Trigonal SnSi3O6 from first principles

SnSi3O6 was built from Sn2O3 (R-3) by replacing 75% of the Sn by Ge in an ordered pattern, then replacing Ge by Si, then rearranging the Si and Sn atoms into a pattern of space group R-3.

We optimised the atoms and lattice with plane-wave r2SCAN+rVV10 in VASP, keeping the symmetry. We then ran the hybrid HSE06 (VASP) and mBJ (VASP) on the result. For comparison we relaxed it with rev-vdW-DF2 (VASP).

Computing times, on virtual CPUs of a shared Intel Xeon server
Method | k-points | One run
r2SCAN+rVV10 (VASP) | 5×5×5 | 3.6 min on 4 CPUs
rev-vdW-DF2 (VASP) | 5×5×5 | 3.2 min on 2 CPUs
mBJ (VASP) | 5×5×5 | 5.8 min on 2 CPUs
DD-r2SCANH (VASP) | 3×3×3 | 6 min on 16 CPUs
HSE06 (VASP) | 3×3×3 | 6.4 min on 16 CPUs
One run is the wall time to compute the 20-atom cell from scratch, at fixed geometry with those k-points, plus any analysis of its bands, orbitals and charges, which differs between methods. One run of DD-r2SCANH (VASP) leaves out the run for its permittivity.

A machine-learned potential finds that this structure, once disturbed, distorts and gains at least 227 meV per atom. In r2SCAN+rVV10 another ordering, of space group R3, lies 528 meV/atom lower.

{"space_group": "R-3 (No. 148, hexagonal axes)", "abc_angstrom": [4.807, 4.807, 38.278], "angles": [90, 90, 120], "sites": [["O", "18f", 0.3319, 0.016, 0.1912], ["O", "18f", 0.3199, 0.0101, 0.0315], ["Si", "6c", 0, 0, 0.4514], ["Si", "6c", 0, 0, 0.0558], ["Si", "6c", 0, 0, 0.1665], ["Sn", "6c", 0, 0, 0.3354]]}

Sn has 6 O at 2.03 to 2.06 Å.

Property | Method and value
Band gap (eV) | r2SCAN+rVV10 gives 1.35, HSE06 gives 1.99, rev-vdW-DF2 gives 1.06, mBJ gives 1.84
Formation energy (eV/atom) | r2SCAN+rVV10 gives −1.872, rev-vdW-DF2 gives −1.827
Volume per atom (Å³) | r2SCAN+rVV10 gives 12.77, rev-vdW-DF2 gives 13.18
Harmonic-mean electron mass (m_e) | rev-vdW-DF2 gives 2.082
Harmonic-mean hole mass (m_e) | r2SCAN+rVV10 gives 0.45, rev-vdW-DF2 gives 0.51, mBJ gives 0.58

In r2SCAN+rVV10 the gap is indirect; the valence edge is mainly Si s, O p and Si p; the conduction edge is mainly Sn s and O p.